Relaxed structures: LiIrGa2

Hydrostatic pressure was applied to LiIrGa2. The atoms and the lattice relaxed at each pressure.

LiIrGa2 (Fm-3m), at 3 GPa, relaxed in PBEsol (VASP):
{"group": "Fm-3m", "cell": {"a": 5.976}, "sites": [["Ga", "8c", 0.25, 0.25, 0.25], ["Ir", "4a", 0, 0, 0], ["Li", "4b", 0, 0, 0.5]]}

LiIrGa2 (Fm-3m), at 3 GPa, relaxed in LDA (ABINIT):
{"group": "Fm-3m", "cell": {"a": 5.919}, "sites": [["Ga", "8c", 0.25, 0.25, 0.25], ["Ir", "4a", 0, 0, 0], ["Li", "4b", 0, 0, 0.5]]}

LiIrGa2 (Fm-3m), at 6 GPa, relaxed in PBEsol (VASP):
{"group": "Fm-3m", "cell": {"a": 5.939}, "sites": [["Ga", "8c", 0.25, 0.25, 0.25], ["Ir", "4a", 0, 0, 0], ["Li", "4b", 0, 0, 0.5]]}

LiIrGa2 (Fm-3m), at 6 GPa, relaxed in LDA (ABINIT):
{"group": "Fm-3m", "cell": {"a": 5.884}, "sites": [["Ga", "8c", 0.25, 0.25, 0.25], ["Ir", "4a", 0, 0, 0], ["Li", "4b", 0, 0, 0.5]]}

LiIrGa2 (Fm-3m), at 9 GPa, relaxed in PBEsol (VASP):
{"group": "Fm-3m", "cell": {"a": 5.904}, "sites": [["Ga", "8c", 0.25, 0.25, 0.25], ["Ir", "4a", 0, 0, 0], ["Li", "4b", 0, 0, 0.5]]}

LiIrGa2 (Fm-3m), at 9 GPa, relaxed in LDA (ABINIT):
{"group": "Fm-3m", "cell": {"a": 5.852}, "sites": [["Ga", "8c", 0.25, 0.25, 0.25], ["Ir", "4a", 0, 0, 0], ["Li", "4b", 0, 0, 0.5]]}

LiIrGa2 (Fm-3m), at 12 GPa, relaxed in PBEsol (VASP):
{"group": "Fm-3m", "cell": {"a": 5.873}, "sites": [["Ga", "8c", 0.25, 0.25, 0.25], ["Ir", "4a", 0, 0, 0], ["Li", "4b", 0, 0, 0.5]]}

LiIrGa2 (Fm-3m), at 12 GPa, relaxed in LDA (ABINIT):
{"group": "Fm-3m", "cell": {"a": 5.823}, "sites": [["Ga", "8c", 0.25, 0.25, 0.25], ["Ir", "4a", 0, 0, 0], ["Li", "4b", 0, 0, 0.5]]}
